Relaxed structures: FeCoNi4

In FeCoNi4, a fraction x of the Fe atoms was replaced by Mn. Every composition used one cell of 12 atoms with 2 of these sites, and the atoms and the lattice relaxed.

FeCoNi4 (Pmm2), spin-polarized, relaxed in BEEF-vdW (VASP):
{"group": "Pmm2", "cell": {"a": 2.499, "b": 3.579, "c": 7.502}, "sites": [["Co", "1b", 0, 0.5, 0.1666], ["Fe", "1b", 0, 0.5, 0.4996], ["Ni", "1b", 0, 0.5, 0.834], ["Ni", "1c", 0.5, 0, 0.0016], ["Ni", "1c", 0.5, 0, 0.3305], ["Ni", "1c", 0.5, 0, 0.6676]]}

FeCoNi4 (Pmm2), spin-polarized, relaxed in HSE06 (our DFT code):
{"group": "Pmm2", "cell": {"a": 2.535, "b": 3.503, "c": 7.662}, "sites": [["Co", "1d", 0.5, 0.5, 0.1634], ["Fe", "1d", 0.5, 0.5, 0.4992], ["Ni", "1a", 0, 0, 0.3319], ["Ni", "1a", 0, 0, 0.6704], ["Ni", "1a", 0, 0, 0.9985], ["Ni", "1d", 0.5, 0.5, 0.8366]]}

MnFeCo2Ni8 (Fmm2), spin-polarized, relaxed in PBEsol (our DFT code):
{"group": "Fmm2", "cell": {"a": 4.908, "b": 7.013, "c": 14.747}, "sites": [["Co", "4a", 0, 0, 0.4161], ["Co", "4a", 0, 0, 0.9184], ["Fe", "4a", 0, 0, 0.2501], ["Mn", "4a", 0, 0, 0.7497], ["Ni", "4a", 0, 0, 0.0834], ["Ni", "4a", 0, 0, 0.5822], ["Ni", "8b", 0.25, 0.25, 0.1655], ["Ni", "8b", 0.25, 0.25, 0.3352], ["Ni", "8b", 0.25, 0.25, 0.4992]]}

MnFeCo2Ni8 (Fmm2), spin-polarized, relaxed in BEEF-vdW (VASP):
{"group": "Fmm2", "cell": {"a": 5.034, "b": 7.142, "c": 15.083}, "sites": [["Co", "4a", 0, 0, 0.4157], ["Co", "4a", 0, 0, 0.9189], ["Fe", "4a", 0, 0, 0.2503], ["Mn", "4a", 0, 0, 0.7499], ["Ni", "4a", 0, 0, 0.0836], ["Ni", "4a", 0, 0, 0.5817], ["Ni", "8b", 0.25, 0.25, 0.165], ["Ni", "8b", 0.25, 0.25, 0.3357], ["Ni", "8b", 0.25, 0.25, 0.4993]]}

MnCoNi4 (Pmm2), spin-polarized, relaxed in BEEF-vdW (VASP):
{"group": "Pmm2", "cell": {"a": 2.55, "b": 3.546, "c": 7.6}, "sites": [["Co", "1d", 0.5, 0.5, 0.1632], ["Mn", "1d", 0.5, 0.5, 0.5009], ["Ni", "1a", 0, 0, 0.0016], ["Ni", "1a", 0, 0, 0.3266], ["Ni", "1a", 0, 0, 0.6719], ["Ni", "1d", 0.5, 0.5, 0.8359]]}
